Relaxed structures: BeNi2Si

One point defect at a time was put into BeNi2Si: Be vacancy; Si vacancy; Ni-on-Si antisite. The perfect cell has 32 atoms. Its lattice was held, and the atoms relaxed.

A neutral Be vacancy in BeNi2Si (P4/mmm), 32-atom cell, relaxed in r2SCAN:
{"group": "I4/mmm", "cell": {"a": 7.778, "c": 10.384}, "sites": [["Be", "2b", 0, 0, 0.5], ["Be", "4c", 0, 0.5, 0], ["Be", "8h", 0.2464, 0.2464, 0.5], ["Ni", "16n", 0, 0.2484, 0.1231], ["Ni", "16n", 0, 0.253, 0.3764], ["Si", "4d", 0, 0.5, 0.25], ["Si", "4e", 0, 0, 0.2517], ["Si", "8f", 0.25, 0.25, 0.25]]}

A neutral Be vacancy in BeNi2Si (P4/mmm), 32-atom cell, relaxed in PBEsol:
{"group": "I4/mmm", "cell": {"a": 7.777, "c": 10.366}, "sites": [["Be", "2b", 0, 0, 0.5], ["Be", "4c", 0, 0.5, 0], ["Be", "8h", 0.2466, 0.2466, 0.5], ["Ni", "16n", 0, 0.2485, 0.1227], ["Ni", "16n", 0, 0.2528, 0.3769], ["Si", "4d", 0, 0.5, 0.25], ["Si", "4e", 0, 0, 0.2513], ["Si", "8f", 0.25, 0.25, 0.25]]}

A neutral Be vacancy in BeNi2Si (P4/mmm), 32-atom cell, relaxed in r2SCAN+rVV10:
{"group": "I4/mmm", "cell": {"a": 7.761, "c": 10.365}, "sites": [["Be", "2b", 0, 0, 0.5], ["Be", "4c", 0, 0.5, 0], ["Be", "8h", 0.2464, 0.2464, 0.5], ["Ni", "16n", 0, 0.2481, 0.1229], ["Ni", "16n", 0, 0.2531, 0.3765], ["Si", "4d", 0, 0.5, 0.25], ["Si", "4e", 0, 0, 0.2517], ["Si", "8f", 0.25, 0.25, 0.25]]}

A neutral Si vacancy in BeNi2Si (P4/mmm), 32-atom cell, relaxed in r2SCAN:
{"group": "I4/mmm", "cell": {"a": 7.778, "c": 10.384}, "sites": [["Be", "4d", 0, 0.5, 0.25], ["Be", "4e", 0, 0, 0.2482], ["Be", "8f", 0.25, 0.25, 0.25], ["Ni", "16n", 0, 0.2489, 0.3715], ["Ni", "16n", 0, 0.2508, 0.1251], ["Si", "2a", 0, 0, 0], ["Si", "4c", 0, 0.5, 0], ["Si", "8h", 0.2435, 0.2435, 0.5]]}

A neutral Si vacancy in BeNi2Si (P4/mmm), 32-atom cell, relaxed in PBEsol:
{"group": "I4/mmm", "cell": {"a": 7.777, "c": 10.366}, "sites": [["Be", "4d", 0, 0.5, 0.25], ["Be", "4e", 0, 0, 0.2489], ["Be", "8f", 0.25, 0.25, 0.25], ["Ni", "16n", 0, 0.2488, 0.371], ["Ni", "16n", 0, 0.2505, 0.1254], ["Si", "2a", 0, 0, 0], ["Si", "4c", 0, 0.5, 0], ["Si", "8h", 0.2429, 0.2429, 0.5]]}

A neutral Si vacancy in BeNi2Si (P4/mmm), 32-atom cell, relaxed in r2SCAN+rVV10:
{"group": "I4/mmm", "cell": {"a": 7.761, "c": 10.365}, "sites": [["Be", "4d", 0, 0.5, 0.25], ["Be", "4e", 0, 0, 0.2482], ["Be", "8f", 0.25, 0.25, 0.25], ["Ni", "16n", 0, 0.2484, 0.3715], ["Ni", "16n", 0, 0.2509, 0.1253], ["Si", "2a", 0, 0, 0], ["Si", "4c", 0, 0.5, 0], ["Si", "8h", 0.2436, 0.2436, 0.5]]}

A neutral Ni-on-Si antisite in BeNi2Si (P4/mmm), 32-atom cell, relaxed in r2SCAN:
{"group": "I4/mmm", "cell": {"a": 7.778, "c": 10.384}, "sites": [["Be", "4d", 0, 0.5, 0.25], ["Be", "4e", 0, 0, 0.2557], ["Be", "8f", 0.25, 0.25, 0.25], ["Ni", "2b", 0, 0, 0.5], ["Ni", "16n", 0, 0.248, 0.1251], ["Ni", "16n", 0, 0.2585, 0.3698], ["Si", "2a", 0, 0, 0], ["Si", "4c", 0, 0.5, 0], ["Si", "8h", 0.2421, 0.2421, 0.5]]}

A neutral Ni-on-Si antisite in BeNi2Si (P4/mmm), 32-atom cell, relaxed in PBEsol:
{"group": "I4/mmm", "cell": {"a": 7.777, "c": 10.366}, "sites": [["Be", "4d", 0, 0.5, 0.25], ["Be", "4e", 0, 0, 0.2564], ["Be", "8f", 0.25, 0.25, 0.25], ["Ni", "2b", 0, 0, 0.5], ["Ni", "16n", 0, 0.248, 0.1254], ["Ni", "16n", 0, 0.2586, 0.3691], ["Si", "2a", 0, 0, 0], ["Si", "4c", 0, 0.5, 0], ["Si", "8h", 0.2415, 0.2415, 0.5]]}

A neutral Ni-on-Si antisite in BeNi2Si (P4/mmm), 32-atom cell, relaxed in r2SCAN+rVV10:
{"group": "I4/mmm", "cell": {"a": 7.761, "c": 10.365}, "sites": [["Be", "4d", 0, 0.5, 0.25], ["Be", "4e", 0, 0, 0.2556], ["Be", "8f", 0.25, 0.25, 0.25], ["Ni", "2b", 0, 0, 0.5], ["Ni", "16n", 0, 0.248, 0.1252], ["Ni", "16n", 0, 0.2582, 0.3697], ["Si", "2a", 0, 0, 0], ["Si", "4c", 0, 0.5, 0], ["Si", "8h", 0.2421, 0.2421, 0.5]]}
